Relaxed structures: Ti7Al6

One point defect at a time was put into Ti7Al6: Ti-on-Al antisite; Ti vacancy (6-fold site); Ti vacancy (15-fold site). The perfect cell has 52 atoms. Its lattice was held, and the atoms relaxed.

Ti7Al6 (R-3m), relaxed in r2SCAN:
{"group": "R-3m", "cell": {"a": 5.173, "c": 27.526}, "sites": [["Al", "18h", 0.003, 0.5015, 0.412], ["Ti", "3a", 0, 0, 0], ["Ti", "6c", 0, 0, 0.1682], ["Ti", "6c", 0, 0, 0.3497], ["Ti", "6c", 0, 0, 0.4576]]}

Ti7Al6 (R-3m), relaxed in PBEsol:
{"group": "R-3m", "cell": {"a": 5.149, "c": 27.32}, "sites": [["Al", "18h", 0.003, 0.5015, 0.4123], ["Ti", "3a", 0, 0, 0], ["Ti", "6c", 0, 0, 0.1681], ["Ti", "6c", 0, 0, 0.3493], ["Ti", "6c", 0, 0, 0.4581]]}

A neutral Ti-on-Al antisite in Ti7Al6 (R-3m), 52-atom cell, relaxed in r2SCAN:
52
Lattice="-5.1726 8.9592 0 -5.1726 -8.9592 0 0 5.9728 9.1752" pbc="T T T"
Ti -5.172 0 0.001
Ti -7.74 4.485 0.013
Ti -2.625 4.502 0.045
Ti -5.168 8.94 0.013
Ti -7.733 -1.494 0.448
Ti -2.594 -1.488 0.437
Ti -5.159 2.965 0.448
Ti -5.144 -5.989 0.463
Ti -3.898 5.237 1.931
Al -6.452 -3.725 2.185
Al -3.898 -3.726 2.166
Al -5.167 -1.505 2.171
Al -3.866 0.747 2.171
Al -9.045 0.764 2.171
Al -6.477 0.753 2.178
Al -1.308 0.759 2.166
Al -7.77 2.972 2.171
Al -2.586 2.97 2.185
Al -6.474 5.245 2.214
Al -5.193 7.464 2.214
Ti -5.146 -5.988 3.436
Ti -7.785 -1.503 3.427
Ti -2.619 -1.474 3.436
Ti -5.177 3.014 3.427
Ti -5.148 5.959 4.533
Ti -5.151 -2.982 4.556
Ti -5.161 -0.007 4.636
Ti -7.756 1.492 4.56
Ti -2.58 1.472 4.556
Ti -7.783 4.479 4.637
Ti -2.61 4.493 4.605
Ti -5.185 8.98 4.637
Ti -5.164 2.986 5.739
Ti -2.582 7.459 5.739
Ti -7.762 7.468 5.772
Ti -5.184 11.952 5.756
Al -5.178 -1.478 7.027
Al -6.457 0.742 7.039
Al -3.895 0.743 7.027
Al -7.746 2.997 7.003
Al -2.588 2.998 7.01
Al -9.035 5.221 7.012
Al -6.471 5.215 7.002
Al -3.864 5.217 7.015
Al -1.304 5.222 7.01
Al -5.165 7.476 7.002
Al -6.453 9.693 7.012
Al -3.882 9.689 7.003
Ti -5.147 2.994 8.701
Ti -2.58 7.44 8.701
Ti -7.762 7.468 8.731
Ti -5.185 11.952 8.669

A neutral Ti-on-Al antisite in Ti7Al6 (R-3m), 52-atom cell, relaxed in PBEsol:
52
Lattice="-5.1495 8.9192 0 -5.1495 -8.9192 0 0 5.9461 9.1066" pbc="T T T"
Ti -5.149 0 0
Ti -7.715 4.468 0.009
Ti -2.628 4.49 0.049
Ti -5.152 8.907 0.009
Ti -7.704 -1.484 0.447
Ti -2.591 -1.477 0.421
Ti -5.141 2.954 0.447
Ti -5.118 -5.964 0.457
Ti -3.867 5.206 1.948
Al -6.418 -3.711 2.174
Al -3.876 -3.711 2.159
Al -5.142 -1.499 2.159
Al -6.446 0.749 2.168
Al -3.847 0.743 2.159
Al -9.001 0.757 2.157
Al -1.299 0.753 2.159
Al -7.731 2.957 2.157
Al -2.57 2.955 2.174
Al -6.433 5.215 2.186
Al -5.158 7.423 2.186
Ti -5.115 -5.966 3.428
Ti -7.745 -1.499 3.412
Ti -2.6 -1.472 3.42
Ti -5.149 2.998 3.412
Ti -5.125 -2.967 4.523
Ti -7.723 1.486 4.529
Ti -2.568 1.462 4.523
Ti -5.116 5.927 4.49
Ti -5.138 -0.007 4.598
Ti -7.748 4.458 4.597
Ti -2.604 4.476 4.563
Ti -5.16 8.94 4.597
Ti -5.145 2.973 5.685
Ti -7.732 7.437 5.71
Ti -2.573 7.429 5.685
Ti -5.16 11.898 5.705
Al -7.716 2.987 6.948
Al -2.58 2.986 6.947
Al -6.444 5.194 6.939
Al -1.301 5.201 6.947
Al -5.145 7.443 6.939
Al -3.87 9.648 6.948
Al -5.157 -1.469 6.966
Al -6.433 0.741 6.988
Al -3.881 0.741 6.966
Al -8.996 5.201 6.955
Al -3.85 5.196 6.954
Al -6.427 9.65 6.955
Ti -5.122 2.985 8.647
Ti -2.571 7.403 8.647
Ti -5.164 11.901 8.635
Ti -7.728 7.435 8.671

A neutral Ti vacancy (6-fold site) in Ti7Al6 (R-3m), 52-atom cell, relaxed in r2SCAN (doubtful: the result may have an error that comes from the set-up or the analysis):
{"group": "R-3m", "cell": {"a": 10.345, "c": 27.526}, "sites": [["Al", "18h", 0.0826, 0.1651, 0.2542], ["Al", "18h", 0.0828, 0.1656, 0.073], ["Al", "36i", 0.0027, 0.2525, 0.5882], ["Ti", "6c", 0, 0, 0.1649], ["Ti", "6c", 0, 0, 0.3491], ["Ti", "6c", 0, 0, 0.4569], ["Ti", "9e", 0, 0.5, 0], ["Ti", "18h", 0.0008, 0.5004, 0.8316], ["Ti", "18h", 0.0016, 0.5008, 0.5426], ["Ti", "18h", 0.0092, 0.5046, 0.3511]]}

A neutral Ti vacancy (6-fold site) in Ti7Al6 (R-3m), 52-atom cell, relaxed in PBEsol (doubtful: the result may have an error that comes from the set-up or the analysis):
{"group": "R-3m", "cell": {"a": 10.299, "c": 27.32}, "sites": [["Al", "18h", 0.0826, 0.1651, 0.2538], ["Al", "18h", 0.0829, 0.1657, 0.0723], ["Al", "36i", 0.0026, 0.2524, 0.5879], ["Ti", "6c", 0, 0, 0.1645], ["Ti", "6c", 0, 0, 0.3488], ["Ti", "6c", 0, 0, 0.4575], ["Ti", "9e", 0, 0.5, 0], ["Ti", "18h", 0.0011, 0.5005, 0.8316], ["Ti", "18h", 0.0017, 0.5009, 0.5421], ["Ti", "18h", 0.0104, 0.5052, 0.3511]]}

A neutral Ti vacancy (15-fold site) in Ti7Al6 (R-3m), 52-atom cell, relaxed in r2SCAN:
{"group": "R3m", "cell": {"a": 10.345, "c": 27.526}, "sites": [["Al", "9b", 0.0827, 0.1653, 0.2554], ["Al", "9b", 0.0838, 0.1677, 0.0776], ["Al", "9b", 0.1653, 0.0826, 0.7477], ["Al", "9b", 0.168, 0.084, 0.919], ["Al", "18c", 0.0018, 0.2507, 0.5878], ["Al", "18c", 0.0833, 0.4154, 0.0785], ["Ti", "3a", 0, 0, 0.1681], ["Ti", "3a", 0, 0, 0.3502], ["Ti", "3a", 0, 0, 0.4572], ["Ti", "3a", 0, 0, 0.5426], ["Ti", "3a", 0, 0, 0.6533], ["Ti", "3a", 0, 0, 0.9977], ["Ti", "9b", 0.0081, 0.5041, 0.168], ["Ti", "9b", 0.1667, 0.3334, 0.6839], ["Ti", "9b", 0.1669, 0.3338, 0.1649], ["Ti", "9b", 0.1671, 0.3342, 0.9834], ["Ti", "9b", 0.1678, 0.3356, 0.3332], ["Ti", "9b", 0.17, 0.3401, 0.7913], ["Ti", "9b", 0.1714, 0.3427, 0.876]]}

A neutral Ti vacancy (15-fold site) in Ti7Al6 (R-3m), 52-atom cell, relaxed in PBEsol:
{"group": "R3m", "cell": {"a": 10.299, "c": 27.32}, "sites": [["Al", "9b", 0.0826, 0.1652, 0.2517], ["Al", "9b", 0.0839, 0.1678, 0.0816], ["Al", "9b", 0.1654, 0.0827, 0.7447], ["Al", "9b", 0.1676, 0.0838, 0.9222], ["Al", "18c", 0.0013, 0.2514, 0.5881], ["Al", "18c", 0.0842, 0.4157, 0.079], ["Ti", "3a", 0, 0, 0.0025], ["Ti", "3a", 0, 0, 0.3462], ["Ti", "3a", 0, 0, 0.4579], ["Ti", "3a", 0, 0, 0.5423], ["Ti", "3a", 0, 0, 0.6502], ["Ti", "3a", 0, 0, 0.8319], ["Ti", "9b", 0.0004, 0.5002, 0.1683], ["Ti", "9b", 0.0004, 0.5002, 0.3497], ["Ti", "9b", 0.0031, 0.5016, 0.0001], ["Ti", "9b", 0.0071, 0.5035, 0.5414], ["Ti", "9b", 0.0096, 0.5048, 0.4579], ["Ti", "9b", 0.1668, 0.3335, 0.9829], ["Ti", "9b", 0.1715, 0.343, 0.1655]]}
